Computed properties of Zr2CoIn8 (P4/mmm)

Zr2CoIn8 was derived from Sc2NiIn8 (P4/mmm) by replacing Ni by Co, then replacing Sc by Zr.

r2SCAN: meta-GGA DFT, gave the structure
PBEsol: plane-wave DFT, relaxed for itself
PET-OMat-S: machine-learned potential, relaxed for itself

Computing times, on virtual CPUs of a shared AMD EPYC server
Method | k-points | One run
r2SCAN | 7×7×3 | 53 s on 1 CPU
PBEsol | 7×7×3 | 32 s on 1 CPU
r2SCAN (second run) | 7×7×3 | 38 s on 1 CPU
PET-OMat-S | n/a | under 1 s on 1 CPU
PBEsol+DMFT (w2dynamics) | 8×8×4 | not given
One run is the wall time to compute the 11-atom cell from scratch, at fixed geometry with those k-points, plus any analysis of its bands, orbitals and charges, which differs between methods. DMFT's k-points and times are for primitive cells, which can have fewer atoms, and one run covers its bands and all the iterations of its loop.

r2SCAN: This metal's shear constants change too much with the k-mesh or smearing to give. The properties listed below are for a state with no moment on Co. The density of states is a broadened average over interpolated bands, and can be 20% or more from the value at the Fermi level itself.

Property | Method and value
Formation energy (eV/atom) | r2SCAN gives −0.217, PBEsol gives −0.210, PET-OMat-S gives −0.169
Volume per atom (Å³) | r2SCAN gives 21.36, PBEsol gives 20.85, PET-OMat-S gives 21.95
Bulk modulus (GPa) | r2SCAN gives 87, PBEsol gives 89, PET-OMat-S gives 77
Density of states within 0.4 eV of E_F (states/eV per atom) | r2SCAN gives 0.42, PBEsol gives 0.46

It has no band gap in r2SCAN. Dynamical mean-field theory (PBEsol+DMFT in w2dynamics; U = 7.3 eV and J = 0.88 eV on Co d) describes the paramagnet at 600 K. Such results depend on U and J. The paramagnet is a Fermi liquid. It has a mass enhancement of 1.1 and no large unscreened d moment.

At 0 K, PBEsol finds no imaginary vibration at the zone centre.

The crystal is tetragonal (P4/mmm). Its primitive cell in JSON:
{"lattice_angstrom": [[4.4819, 0.0, 0.0], [0.0, 4.4819, 0.0], [0.0, 0.0, 11.6963]], "species": ["Zr", "Zr", "Co", "In", "In", "In", "In", "In", "In", "In", "In"], "fractional": [[0.0, 0.0, 0.3115], [0.0, 0.0, 0.6885], [0.0, 0.0, 0.0], [0.0, 0.5, 0.5], [0.5, 0.0, 0.5], [0.5, 0.5, 0.3092], [0.5, 0.5, 0.6908], [0.0, 0.5, 0.1231], [0.0, 0.5, 0.8769], [0.5, 0.0, 0.1231], [0.5, 0.0, 0.8769]]}